Crystal record: Lu2Nb2S3O5 (P1)

Lu2Nb2S3O5 was built from LuNbO4 (C2/c) by replacing 37.5% of the O by S in an ordered pattern.

The DFT code relaxed the cell in r2SCAN, with the DFT code's soft PAW datasets, plane waves to 500 eV, Gaussian smearing of 0.02 eV. That geometry also served for the hybrid HSE06. A copy was also relaxed with PBEsol.

Computing times, on virtual CPUs of a shared AMD EPYC server
Method | k-points | One run
r2SCAN | 6×6×7 | 3.9 min on 1 CPU
PBEsol | 6×6×7 | 3 min on 1 CPU
HSE06 | 3×3×4 | 62 s on 2 CPUs
DD-RSH-CAM | 3×3×4 | 72 s on 2 CPUs
One run is the wall time to compute the 12-atom cell from scratch, at fixed geometry with those k-points, plus any analysis of its bands, orbitals and charges, which differs between methods. One run of DD-RSH-CAM leaves out the run for its permittivity.

The cell's proportions changed by 23% as it relaxed. The formation energy's elemental references include the S8 molecule.

The crystal is triclinic (P1). Its primitive cell in extended XYZ format, in Å:
12
Lattice="4.2489 -6.2621 0.4148 3.2613 5.6281 -0.0705 -3.459 0.14 4.0838" pbc="T T T"
S 2.807 -2.832 2.966
S 4.918 -0.612 1.612
S 0.492 -0.607 1.104
O 1.332 2.226 1.387
O -0.017 -2.592 3.708
O 4.103 2.038 0.527
O -0.606 -0.05 3.669
O 2.573 0.372 3.056
Nb 2.765 0.946 1.133
Nb 1.195 -1.117 3.366
Lu 3.502 -4.437 0.951
Lu 1.243 3.701 3.09

Property | r2SCAN | HSE06 | PBEsol
Band gap (eV) | 1.76 | 2.39 | 1.42
Formation energy (eV/atom) | −2.591 | n/a | −2.386
Volume per atom (Å³) | 15.65 | n/a | 15.33
Mean static permittivity | 30.4 | n/a | 30.6
Bulk modulus (GPa) | n/a | n/a | 107
Harmonic-mean electron mass (m_e) | n/a | n/a | 1.386

In r2SCAN the gap is indirect; the valence edge is mainly S p; the conduction edge is mainly Nb d.

At 0 K, r2SCAN finds no imaginary vibration at the zone centre.